AlInGaBSb2As2 (Pm)

AlInGaBSb2As2 was modelled from In2GaBAs4 (Pmm2; itself made from GaAs by substitution) by replacing 50% of the In by Al in an ordered pattern, then replacing 50% of the As by Sb in an ordered pattern.

Method
We optimised the atoms and lattice with plane-wave r2SCAN in our DFT code, keeping the symmetry. For comparison we relaxed it with the hybrid HSE06 (our DFT code) and PBEsol (our DFT code).

Computing times, on virtual CPUs of a shared AMD EPYC server
Method | k-points | One run
r2SCAN (our DFT code) | 10×5×7 | 3.3 min on 1 CPU
r2SCAN (VASP) | 10×5×7 | not given
PBEsol (our DFT code) | 10×5×7 | 2.2 min on 1 CPU
LAK (VASP) | 10×5×7 | not given
TASK (VASP) | 10×5×7 | not given
r2SCANh+SOC (our DFT code) | 4×2×3 | 2.2 min on 6 CPUs
HSE06 (our DFT code) | 10×5×7 | 1.7 min on 8 CPUs
One run is the wall time to compute the 8-atom cell from scratch, at fixed geometry with those k-points, plus any analysis of its bands, orbitals and charges, which differs between methods. Semilocal runs correct the energies, forces and stresses of r2SCANh+SOC (our DFT code) for a coarse k-mesh, and a single run's time leaves them out.

Spin-orbit coupling is left out of the properties listed below, though the crystal holds Sb.

Structure
The crystal is monoclinic (Pm). Its primitive cell in extended XYZ format, in Å:
8
Lattice="4.0773 0 0 0 8.129 0.0046 0 0.0034 5.9028" pbc="T T T"
B 0 8.088 0.15
Ga 0 4.105 0.065
Sb 2.039 8.028 4.812
Sb 2.039 4.155 4.355
As 0 6.346 1.417
As 0 1.803 1.234
Al 2.039 6.273 2.841
In 2.039 1.856 2.857

Al has 2 As at 2.49 and 2 Sb at 2.60 to 2.64 Å; In has 2 As at 2.61 and 2 Sb at 2.74 to 2.76 Å; Ga has 2 As at 2.58 to 2.62 and 2 Sb at 2.60 Å.

Properties
Property | r2SCAN | HSE06 | PBEsol
Band gap (eV) | 0.00 | 0.21 | 0.00
Formation energy (eV/atom) | −0.081 | −0.079 | 0.036
Volume per atom (Å³) | 24.46 | 24.35 | 24.13

It has no band gap in r2SCAN.

Stability
At 0 K, r2SCAN finds no imaginary vibration at the zone centre. Its r2SCAN energy of mixing from AlInGaBAs4 and AlInGaBSb4 in the Pm structure is +29 meV/atom.